Cs2SnF3Br (I4mm)

Cs2SnF3Br was modelled from Cs2SnCl3Br (I4mm) by replacing Cl by F.

r2SCAN: meta-GGA DFT (our DFT code), gave the structure
HSE06: hybrid DFT (VASP), at the r2SCAN geometry
PBEsol: plane-wave DFT (our DFT code), relaxed for itself

Computing times, on virtual CPUs of a shared AMD EPYC server
Method | k-points | One run
r2SCAN (our DFT code) | 5×5×5 | 42 s on 1 CPU
PBEsol (our DFT code) | 5×5×5 | 26 s on 1 CPU
r2SCAN+D3(BJ) (GPAW) | 5×5×5 | not given
HSE06 (VASP) | 4×4×4 | not given
DSH+SOC (our DFT code) | 3×3×3 | 3.9 min on 2 CPUs
One run is the wall time to compute the 7-atom cell from scratch, at fixed geometry with those k-points, plus any analysis of its bands, orbitals and charges, which differs between methods. One run of DSH+SOC (our DFT code) leaves out the run for its permittivity. Semilocal runs correct the energies, forces and stresses of HSE06 (VASP) for a coarse k-mesh, and a single run's time leaves them out.

An atom moved by 1.0 Å as the cell relaxed, so its bonds may not be those that it was built with. The cell's proportions changed by 37% as it relaxed. A machine-learned potential finds that this structure, once disturbed, distorts and gains at least 7 meV per atom. The formation energy's elemental references include the Br2 molecule. The HSE06 k-mesh is coarse, which can put its gap about 0.05 eV off.

Property | Method and value
Band gap (eV) | r2SCAN gives 4.01, HSE06 gives 4.45, PBEsol gives 3.35
Formation energy (eV/atom) | r2SCAN gives −2.492, PBEsol gives −2.312
Volume per atom (Å³) | r2SCAN gives 30.15, PBEsol gives 29.46
Harmonic-mean electron mass (m_e) | r2SCAN gives 0.526, HSE06 gives 0.504

In r2SCAN the gap is indirect; the valence edge is mainly Sn s, F p and Sn p; the conduction edge is mainly Cs s and Sn p. Local-orbital LDA in the program CP2K disagrees on the harmonic-mean electron mass, giving 1.274 m_e. The hybrid DSH+SOC in our DFT code disagrees on the band gap, giving 6.24 eV.

At 0 K, r2SCAN finds it unstable, with imaginary vibration at the zone centre (down to 85i cm⁻¹).

The crystal is tetragonal (I4mm). Its primitive cell in extended XYZ format, in Å:
7
Lattice="0 -4.5248 0 -4.5248 0 0 2.2624 -2.2624 -10.3088" pbc="T T T"
F 0 -4.525 -9.706
F -2.262 -4.525 -8.074
F 0 -2.262 -8.074
Br 0 -4.525 -3.494
Sn 0 -4.525 -7.679
Cs -2.262 -2.262 -10.253
Cs -2.262 -2.262 -5.009